Relaxed structures: CuBiS2

Hydrostatic pressure was applied to CuBiS2. The atoms and the lattice relaxed at each pressure.

CuBiS2 (Pnma), at 1.5 GPa, relaxed in r2SCAN:
{"group": "Pnma", "cell": {"a": 6.167, "b": 3.884, "c": 14.331}, "sites": [["Bi", "4c", 0.2319, 0.25, 0.9379], ["Cu", "4c", 0.2446, 0.25, 0.1716], ["S", "4c", 0.1228, 0.75, 0.8198], ["S", "4c", 0.1385, 0.25, 0.5989]]}

CuBiS2 (Pnma), at 1.5 GPa, relaxed in PBEsol:
{"group": "Pnma", "cell": {"a": 6.109, "b": 3.852, "c": 14.088}, "sites": [["Bi", "4c", 0.2252, 0.25, 0.9416], ["Cu", "4c", 0.2487, 0.25, 0.1706], ["S", "4c", 0.1182, 0.75, 0.8196], ["S", "4c", 0.1367, 0.25, 0.5983]]}

CuBiS2 (Pnma), at 3 GPa, relaxed in r2SCAN:
{"group": "Pnma", "cell": {"a": 6.117, "b": 3.858, "c": 14.228}, "sites": [["Bi", "4c", 0.228, 0.25, 0.9395], ["Cu", "4c", 0.247, 0.25, 0.1716], ["S", "4c", 0.1216, 0.75, 0.82], ["S", "4c", 0.1363, 0.25, 0.5987]]}

CuBiS2 (Pnma), at 3 GPa, relaxed in PBEsol:
{"group": "Pnma", "cell": {"a": 6.059, "b": 3.826, "c": 14.014}, "sites": [["Bi", "4c", 0.222, 0.25, 0.9428], ["Cu", "4c", 0.2498, 0.75, 0.6706], ["S", "4c", 0.1182, 0.75, 0.8196], ["S", "4c", 0.1352, 0.25, 0.5981]]}

CuBiS2 (Pnma), at 4.5 GPa, relaxed in r2SCAN:
{"group": "Pnma", "cell": {"a": 6.072, "b": 3.833, "c": 14.144}, "sites": [["Bi", "4c", 0.2248, 0.25, 0.9407], ["Cu", "4c", 0.2487, 0.25, 0.1717], ["S", "4c", 0.121, 0.75, 0.8201], ["S", "4c", 0.1348, 0.25, 0.5985]]}

CuBiS2 (Pnma), at 4.5 GPa, relaxed in PBEsol:
{"group": "Pnma", "cell": {"a": 6.012, "b": 3.803, "c": 13.951}, "sites": [["Bi", "4c", 0.2193, 0.25, 0.9437], ["Cu", "4c", 0.2489, 0.75, 0.6706], ["S", "4c", 0.1187, 0.75, 0.8197], ["S", "4c", 0.1342, 0.25, 0.5979]]}
